Relaxed structures: CaTiO3

In CaTiO3, a fraction x of the Ti atoms was replaced by Ge. Every composition used one cell of 10 atoms with 2 of these sites, and the atoms and the lattice relaxed.

Ca2TiGeO6 (I4/m), unstable to distortion according to a learned potential, relaxed in PBEsol (Quantum ESPRESSO):
{"group": "I4/m", "cell": {"a": 5.292, "c": 7.657}, "sites": [["Ca", "4d", 0, 0.5, 0.25], ["Ge", "2a", 0, 0, 0], ["O", "4e", 0, 0, 0.2468], ["O", "8h", 0.1922, 0.6996, 0], ["Ti", "2b", 0, 0, 0.5]]}

Ca2TiGeO6 (I4/m), unstable to distortion according to a learned potential, relaxed in r2SCAN (VASP):
{"group": "I4/m", "cell": {"a": 5.31, "c": 7.675}, "sites": [["Ca", "4d", 0, 0.5, 0.25], ["Ge", "2a", 0, 0, 0], ["O", "4e", 0, 0, 0.2462], ["O", "8h", 0.1952, 0.7038, 0], ["Ti", "2b", 0, 0, 0.5]]}

CaGeO3 (I4/mcm), unstable to distortion according to a learned potential, relaxed in HSE06 (VASP):
{"group": "I4/mcm", "cell": {"a": 5.215, "c": 7.604}, "sites": [["Ca", "4b", 0, 0.5, 0.25], ["Ge", "4c", 0, 0, 0], ["O", "4a", 0, 0, 0.25], ["O", "8h", 0.2003, 0.2997, 0.5]]}

CaGeO3 (I4/mcm), unstable to distortion according to a learned potential, relaxed in PBEsol (Quantum ESPRESSO):
{"group": "I4/mcm", "cell": {"a": 5.212, "c": 7.65}, "sites": [["Ca", "4b", 0, 0.5, 0.25], ["Ge", "4c", 0, 0, 0], ["O", "4a", 0, 0, 0.25], ["O", "8h", 0.1945, 0.3055, 0.5]]}

CaGeO3 (I4/mcm), unstable to distortion according to a learned potential, relaxed in r2SCAN (VASP):
{"group": "I4/mcm", "cell": {"a": 5.223, "c": 7.63}, "sites": [["Ca", "4b", 0, 0.5, 0.25], ["Ge", "4c", 0, 0, 0], ["O", "4a", 0, 0, 0.25], ["O", "8h", 0.1997, 0.3003, 0.5]]}
